Relaxed structures: Sr3Ca3CoCu2Al3

Hydrostatic pressure was applied to Sr3Ca3CoCu2Al3. The atoms and the lattice relaxed at each pressure.

Sr3Ca3CoCu2Al3 (Cm), relaxed in r2SCAN (our DFT code):
{"group": "Cm", "cell": {"a": 7.434, "b": 12.848, "c": 8.141, "beta": 107.58}, "sites": [["Al", "2a", 0.0827, 0, 0.2828], ["Al", "4b", 0.1007, 0.339, 0.2844], ["Ca", "2a", 0.0128, 0.5, 0.5289], ["Ca", "4b", 0.0075, 0.1642, 0.5306], ["Co", "2a", 0.2609, 0.5, 0.282], ["Cu", "4b", 0.262, 0.1667, 0.2858], ["Sr", "2a", 0.3394, 0, 0.003], ["Sr", "4b", 0.3326, 0.3347, 0.0032]]}

Sr3Ca3CoCu2Al3 (Cm), relaxed in PBEsol (our DFT code):
{"group": "Cm", "cell": {"a": 7.392, "b": 12.768, "c": 7.904, "beta": 107.88}, "sites": [["Al", "2a", 0.0822, 0.5, 0.7177], ["Al", "4b", 0.067, 0.162, 0.7155], ["Ca", "2a", 0.1525, 0, 0.4695], ["Ca", "4b", 0.1598, 0.3366, 0.4678], ["Co", "2a", 0.4059, 0.5, 0.7187], ["Cu", "4b", 0.4043, 0.1667, 0.7138], ["Sr", "2a", 0.326, 0, 0.9983], ["Sr", "4b", 0.3348, 0.3351, 0.9984]]}

Sr3Ca3CoCu2Al3 (Cm), relaxed in SG4 (VASP):
{"group": "Cm", "cell": {"a": 7.402, "b": 12.786, "c": 7.958, "beta": 107.78}, "sites": [["Al", "2a", 0.0826, 0.5, 0.7178], ["Al", "4b", 0.0668, 0.1618, 0.7157], ["Ca", "2a", 0.1522, 0, 0.4683], ["Ca", "4b", 0.1593, 0.3365, 0.4667], ["Co", "2a", 0.4058, 0.5, 0.7185], ["Cu", "4b", 0.4045, 0.1667, 0.7143], ["Sr", "2a", 0.3265, 0, 0.9991], ["Sr", "4b", 0.3349, 0.3351, 0.9991]]}

Sr3Ca3CoCu2Al3 (Cm), relaxed in r2SCAN+rVV10 (our DFT code):
{"group": "Cm", "cell": {"a": 7.407, "b": 12.803, "c": 8.075, "beta": 107.66}, "sites": [["Al", "2a", 0.083, 0, 0.2828], ["Al", "4b", 0.1005, 0.3388, 0.2845], ["Ca", "2a", 0.0136, 0.5, 0.5311], ["Ca", "4b", 0.0083, 0.1642, 0.5329], ["Co", "2a", 0.2608, 0.5, 0.282], ["Cu", "4b", 0.262, 0.1667, 0.2858], ["Sr", "2a", 0.3387, 0, 0.0008], ["Sr", "4b", 0.3319, 0.3347, 0.0009]]}

Sr3Ca3CoCu2Al3 (Cm), relaxed in HSE06 (our DFT code):
{"group": "Cm", "cell": {"a": 7.419, "b": 12.867, "c": 8.267, "beta": 107.85}, "sites": [["Al", "2a", 0.0758, 0, 0.2822], ["Al", "4b", 0.1034, 0.3419, 0.283], ["Ca", "2a", 0.0174, 0.5, 0.5323], ["Ca", "4b", 0.0108, 0.1639, 0.5347], ["Co", "2a", 0.261, 0.5, 0.2845], ["Cu", "4b", 0.2613, 0.1667, 0.2845], ["Sr", "2a", 0.3367, 0, 0.0005], ["Sr", "4b", 0.3299, 0.3347, 0.0004]]}

Sr3Ca3CoCu2Al3 (Cm), relaxed in HSE03+SOC (our DFT code):
{"group": "Cm", "cell": {"a": 7.443, "b": 12.896, "c": 8.204, "beta": 107.78}, "sites": [["Al", "2a", 0.0769, 0, 0.2821], ["Al", "4b", 0.103, 0.3415, 0.2835], ["Ca", "2a", 0.0158, 0.5, 0.5318], ["Ca", "4b", 0.0098, 0.164, 0.5342], ["Co", "2a", 0.2608, 0.5, 0.2837], ["Cu", "4b", 0.2615, 0.1667, 0.2847], ["Sr", "2a", 0.3379, 0, 0.0008], ["Sr", "4b", 0.3307, 0.3348, 0.0008]]}

Sr3Ca3CoCu2Al3 (Cm), at 0.5 GPa, relaxed in r2SCAN (our DFT code):
{"group": "Cm", "cell": {"a": 7.417, "b": 12.801, "c": 8.024, "beta": 107.71}, "sites": [["Al", "2a", 0.0837, 0.5, 0.7174], ["Al", "4b", 0.066, 0.1611, 0.7152], ["Ca", "2a", 0.1537, 0, 0.4686], ["Ca", "4b", 0.1586, 0.3357, 0.4669], ["Co", "2a", 0.4055, 0.5, 0.7177], ["Cu", "4b", 0.4044, 0.1667, 0.7139], ["Sr", "2a", 0.3279, 0, 0.9998], ["Sr", "4b", 0.3348, 0.3346, 0.9998]]}

Sr3Ca3CoCu2Al3 (Cm), at 0.5 GPa, relaxed in PBEsol (our DFT code):
{"group": "Cm", "cell": {"a": 7.369, "b": 12.716, "c": 7.806, "beta": 108.03}, "sites": [["Al", "2a", 0.0819, 0.5, 0.7178], ["Al", "4b", 0.067, 0.1622, 0.7152], ["Ca", "2a", 0.152, 0, 0.4668], ["Ca", "4b", 0.159, 0.3366, 0.4651], ["Co", "2a", 0.4058, 0.5, 0.7188], ["Cu", "4b", 0.4041, 0.1667, 0.7135], ["Sr", "2a", 0.3269, 0, 0.0012], ["Sr", "4b", 0.3358, 0.335, 0.0015]]}

Sr3Ca3CoCu2Al3 (Cm), at 0.5 GPa, relaxed in r2SCAN+rVV10 (our DFT code):
{"group": "Cm", "cell": {"a": 7.393, "b": 12.757, "c": 7.963, "beta": 107.77}, "sites": [["Al", "2a", 0.0833, 0.5, 0.7174], ["Al", "4b", 0.0662, 0.1612, 0.7151], ["Ca", "2a", 0.1532, 0, 0.4666], ["Ca", "4b", 0.158, 0.3358, 0.4648], ["Co", "2a", 0.4054, 0.5, 0.7178], ["Cu", "4b", 0.4044, 0.1667, 0.7139], ["Sr", "2a", 0.3285, 0, 0.002], ["Sr", "4b", 0.3355, 0.3346, 0.0019]]}

Sr3Ca3CoCu2Al3 (Cm), at 0.5 GPa, relaxed in HSE06 (our DFT code):
{"group": "Cm", "cell": {"a": 7.442, "b": 12.823, "c": 8.075, "beta": 107.73}, "sites": [["Al", "2a", 0.0896, 0.5, 0.7186], ["Al", "4b", 0.0635, 0.158, 0.7161], ["Ca", "2a", 0.1524, 0, 0.4655], ["Ca", "4b", 0.1576, 0.336, 0.4636], ["Co", "2a", 0.4035, 0.5, 0.715], ["Cu", "4b", 0.4048, 0.1668, 0.7152], ["Sr", "2a", 0.329, 0, 0.0024], ["Sr", "4b", 0.3361, 0.3345, 0.0019]]}

Sr3Ca3CoCu2Al3 (Cm), at 0.5 GPa, relaxed in HSE03+SOC (our DFT code):
{"group": "Cm", "cell": {"a": 7.441, "b": 12.837, "c": 8.065, "beta": 107.76}, "sites": [["Al", "2a", 0.0778, 0, 0.2816], ["Al", "4b", 0.1028, 0.3415, 0.2839], ["Ca", "2a", 0.0147, 0.5, 0.5345], ["Ca", "4b", 0.0091, 0.164, 0.5364], ["Co", "2a", 0.2624, 0.5, 0.2843], ["Cu", "4b", 0.2619, 0.1667, 0.285], ["Sr", "2a", 0.3378, 0, 0.9977], ["Sr", "4b", 0.3306, 0.3346, 0.998]]}

Sr3Ca3CoCu2Al3 (Cm), at 1 GPa, relaxed in r2SCAN (our DFT code):
{"group": "Cm", "cell": {"a": 7.4, "b": 12.752, "c": 7.927, "beta": 107.81}, "sites": [["Al", "2a", 0.0834, 0, 0.2825], ["Al", "4b", 0.1006, 0.3388, 0.285], ["Ca", "2a", 0.013, 0.5, 0.5336], ["Ca", "4b", 0.0085, 0.1643, 0.5353], ["Co", "2a", 0.2616, 0.5, 0.2825], ["Cu", "4b", 0.2625, 0.1667, 0.2863], ["Sr", "2a", 0.3382, 0, 0.9977], ["Sr", "4b", 0.3311, 0.3345, 0.9976]]}

Sr3Ca3CoCu2Al3 (Cm), at 1 GPa, relaxed in PBEsol (our DFT code):
{"group": "Cm", "cell": {"a": 7.348, "b": 12.671, "c": 7.72, "beta": 108.19}, "sites": [["Al", "2a", 0.0817, 0.5, 0.7179], ["Al", "4b", 0.067, 0.1623, 0.715], ["Ca", "2a", 0.1515, 0, 0.4646], ["Ca", "4b", 0.1582, 0.3366, 0.4629], ["Co", "2a", 0.4058, 0.5, 0.7189], ["Cu", "4b", 0.4039, 0.1667, 0.7131], ["Sr", "2a", 0.3277, 0, 0.0036], ["Sr", "4b", 0.3367, 0.3349, 0.0041]]}

Sr3Ca3CoCu2Al3 (Cm), at 1 GPa, relaxed in r2SCAN+rVV10 (our DFT code):
{"group": "Cm", "cell": {"a": 7.374, "b": 12.713, "c": 7.874, "beta": 107.89}, "sites": [["Al", "2a", 0.0835, 0, 0.2824], ["Al", "4b", 0.1005, 0.3386, 0.2851], ["Ca", "2a", 0.0137, 0.5, 0.5354], ["Ca", "4b", 0.0092, 0.1642, 0.5371], ["Co", "2a", 0.2614, 0.5, 0.2824], ["Cu", "4b", 0.2625, 0.1667, 0.2863], ["Sr", "2a", 0.3376, 0, 0.9959], ["Sr", "4b", 0.3304, 0.3345, 0.9957]]}

Sr3Ca3CoCu2Al3 (Cm), at 1 GPa, relaxed in HSE06 (our DFT code):
{"group": "Cm", "cell": {"a": 7.43, "b": 12.764, "c": 7.975, "beta": 107.78}, "sites": [["Al", "2a", 0.0779, 0, 0.2812], ["Al", "4b", 0.1029, 0.342, 0.2842], ["Ca", "2a", 0.014, 0.5, 0.5367], ["Ca", "4b", 0.009, 0.164, 0.5383], ["Co", "2a", 0.2642, 0.5, 0.2853], ["Cu", "4b", 0.2621, 0.1668, 0.2849], ["Sr", "2a", 0.3372, 0, 0.9952], ["Sr", "4b", 0.3301, 0.3344, 0.9959]]}

Sr3Ca3CoCu2Al3 (Cm), at 1 GPa, relaxed in HSE03+SOC (our DFT code):
{"group": "Cm", "cell": {"a": 7.422, "b": 12.782, "c": 7.971, "beta": 107.83}, "sites": [["Al", "2a", 0.0882, 0.5, 0.7185], ["Al", "4b", 0.0641, 0.1586, 0.7159], ["Ca", "2a", 0.1519, 0, 0.4633], ["Ca", "4b", 0.1573, 0.336, 0.4615], ["Co", "2a", 0.4036, 0.5, 0.7155], ["Cu", "4b", 0.4046, 0.1667, 0.7149], ["Sr", "2a", 0.3293, 0, 0.0047], ["Sr", "4b", 0.3367, 0.3346, 0.0043]]}

Sr3Ca3CoCu2Al3 (Cm), at 2 GPa, relaxed in r2SCAN (our DFT code):
{"group": "Cm", "cell": {"a": 7.362, "b": 12.665, "c": 7.771, "beta": 108.05}, "sites": [["Al", "2a", 0.0829, 0.5, 0.7179], ["Al", "4b", 0.0661, 0.1615, 0.7145], ["Ca", "2a", 0.153, 0, 0.4628], ["Ca", "4b", 0.1571, 0.3358, 0.4612], ["Co", "2a", 0.4047, 0.5, 0.7172], ["Cu", "4b", 0.4038, 0.1667, 0.7132], ["Sr", "2a", 0.3296, 0, 0.0063], ["Sr", "4b", 0.3371, 0.3343, 0.0067]]}

Sr3Ca3CoCu2Al3 (Cm), at 2 GPa, relaxed in PBEsol (our DFT code):
{"group": "Cm", "cell": {"a": 7.313, "b": 12.599, "c": 7.561, "beta": 108.57}, "sites": [["Al", "2a", 0.0813, 0.5, 0.7183], ["Al", "4b", 0.0671, 0.1626, 0.7144], ["Ca", "2a", 0.1504, 0, 0.4609], ["Ca", "4b", 0.1566, 0.3367, 0.4593], ["Co", "2a", 0.4058, 0.5, 0.7191], ["Cu", "4b", 0.4036, 0.1667, 0.7125], ["Sr", "2a", 0.3291, 0, 0.0076], ["Sr", "4b", 0.3387, 0.3347, 0.0085]]}

Sr3Ca3CoCu2Al3 (Cm), at 2 GPa, relaxed in SG4 (VASP):
{"group": "Cm", "cell": {"a": 7.322, "b": 12.616, "c": 7.613, "beta": 108.44}, "sites": [["Al", "2a", 0.0818, 0.5, 0.7184], ["Al", "4b", 0.067, 0.1624, 0.7146], ["Ca", "2a", 0.1503, 0, 0.46], ["Ca", "4b", 0.1563, 0.3365, 0.4585], ["Co", "2a", 0.4057, 0.5, 0.7187], ["Cu", "4b", 0.4038, 0.1666, 0.713], ["Sr", "2a", 0.3294, 0, 0.0081], ["Sr", "4b", 0.3385, 0.3347, 0.0088]]}

Sr3Ca3CoCu2Al3 (Cm), at 2 GPa, relaxed in r2SCAN+rVV10 (our DFT code):
{"group": "Cm", "cell": {"a": 7.343, "b": 12.627, "c": 7.718, "beta": 108.12}, "sites": [["Al", "2a", 0.0826, 0.5, 0.7181], ["Al", "4b", 0.0663, 0.1617, 0.7144], ["Ca", "2a", 0.1526, 0, 0.4612], ["Ca", "4b", 0.1566, 0.3358, 0.4597], ["Co", "2a", 0.4047, 0.5, 0.7173], ["Cu", "4b", 0.4037, 0.1667, 0.7131], ["Sr", "2a", 0.33, 0, 0.0078], ["Sr", "4b", 0.3376, 0.3343, 0.0083]]}

Sr3Ca3CoCu2Al3 (Cm), at 2 GPa, relaxed in HSE06 (our DFT code):
{"group": "Cm", "cell": {"a": 7.398, "b": 12.655, "c": 7.822, "beta": 107.95}, "sites": [["Al", "2a", 0.0878, 0.5, 0.7193], ["Al", "4b", 0.064, 0.1583, 0.7154], ["Ca", "2a", 0.1528, 0, 0.4601], ["Ca", "4b", 0.157, 0.3359, 0.4586], ["Co", "2a", 0.4014, 0.5, 0.7141], ["Cu", "4b", 0.4041, 0.1669, 0.7147], ["Sr", "2a", 0.3305, 0, 0.0084], ["Sr", "4b", 0.3379, 0.3343, 0.0079]]}

Sr3Ca3CoCu2Al3 (Cm), at 2 GPa, relaxed in HSE03+SOC (our DFT code):
{"group": "Cm", "cell": {"a": 7.385, "b": 12.679, "c": 7.819, "beta": 108.0}, "sites": [["Al", "2a", 0.0793, 0, 0.281], ["Al", "4b", 0.1024, 0.341, 0.2846], ["Ca", "2a", 0.0148, 0.5, 0.5399], ["Ca", "4b", 0.0102, 0.164, 0.5417], ["Co", "2a", 0.2638, 0.5, 0.2848], ["Cu", "4b", 0.2625, 0.1668, 0.2855], ["Sr", "2a", 0.3364, 0, 0.9917], ["Sr", "4b", 0.3287, 0.3345, 0.9919]]}
